Tetragonal Zr4Sn4Fe2CoNi from first principles

Zr4Sn4Fe2CoNi was modelled from Ta4FeCo (I422) by making a 1 + 1 superlattice of Ta and Zr (001) planes, then replacing Ta by Sn, then replacing 50% of the Co by Ni in an ordered pattern.

PBEsol: plane-wave DFT (VASP), gave the structure
PET-OMat-S: machine-learned potential, relaxed for itself
mBEEF: meta-GGA DFT (VASP), at the PBEsol geometry
r2SCAN: meta-GGA DFT (VASP), at the PBEsol geometry

Computing times, on virtual CPUs of a shared Intel Xeon server
Method | k-points | One run
PBEsol (VASP) | 6×5×5 | not given
mBEEF (VASP) | 6×5×5 | not given
r2SCAN (VASP) | 6×5×5 | not given
PET-OMat-S | n/a | under 1 s on 1 CPU
PBEsol+DMFT (w2dynamics) | 8×6×6 | 10 min on 16 CPUs
One run is the wall time to compute the 12-atom cell from scratch, at fixed geometry with those k-points, plus any analysis of its bands, orbitals and charges, which differs between methods. DMFT's k-points and times are for primitive cells, which can have fewer atoms, and one run covers its bands and all the iterations of its loop.

mBEEF is a meta-GGA that was fitted to molecules, solids and adsorption together. The density of states is a broadened average over interpolated bands, and can be 20% or more from the value at the Fermi level itself. The spins were started parallel, and another order may lie lower.

Property | Method and value
Formation energy (eV/atom) | PBEsol gives −0.443, PET-OMat-S gives −0.390
Spin moment per atom (μB) | PBEsol gives 0.15, mBEEF gives 0.24, r2SCAN gives 0.31
Volume per atom (Å³) | PBEsol gives 17.36, PET-OMat-S gives 18.14
Bulk modulus (GPa) | PET-OMat-S gives 112
Density of states within 0.4 eV of E_F (states/eV per atom) | PBEsol gives 0.73, mBEEF gives 0.66, r2SCAN gives 0.61

It has no band gap in PBEsol, and the states at the Fermi level are mainly Fe d and Zr d. Dynamical mean-field theory (PBEsol+DMFT in w2dynamics; U = 7.3 eV and J = 0.88 eV on Co d; U = 6.6 eV and J = 0.82 eV on Fe d; U = 8.5 eV and J = 0.93 eV on Ni d) describes the paramagnet at 600 K. Such results depend on U and J. The paramagnet is a Fermi liquid. It has a mass enhancement of 1.7 and unscreened d moments of up to 0.8 μB.

At 0 K, PET-OMat-S finds no imaginary vibration in a supercell of 24 atoms.

The crystal is tetragonal (P4). Its primitive cell in POSCAR format:
Zr4Sn4Fe2CoNi
1.0
0 0 4.8847
6.5313 0 0
0 6.5313 0
Fe Ni Co Zr Sn
2 1 1 4 4
Direct
0.9719 0 0
0.5292 0.5 0.5
0.9984 0.5 0.5
0.5119 0 0
0.2498 0.8328 0.328
0.2498 0.672 0.8328
0.2498 0.1672 0.672
0.2498 0.328 0.1672
0.7473 0.3463 0.8462
0.7473 0.1538 0.3463
0.7473 0.6537 0.1538
0.7473 0.8462 0.6537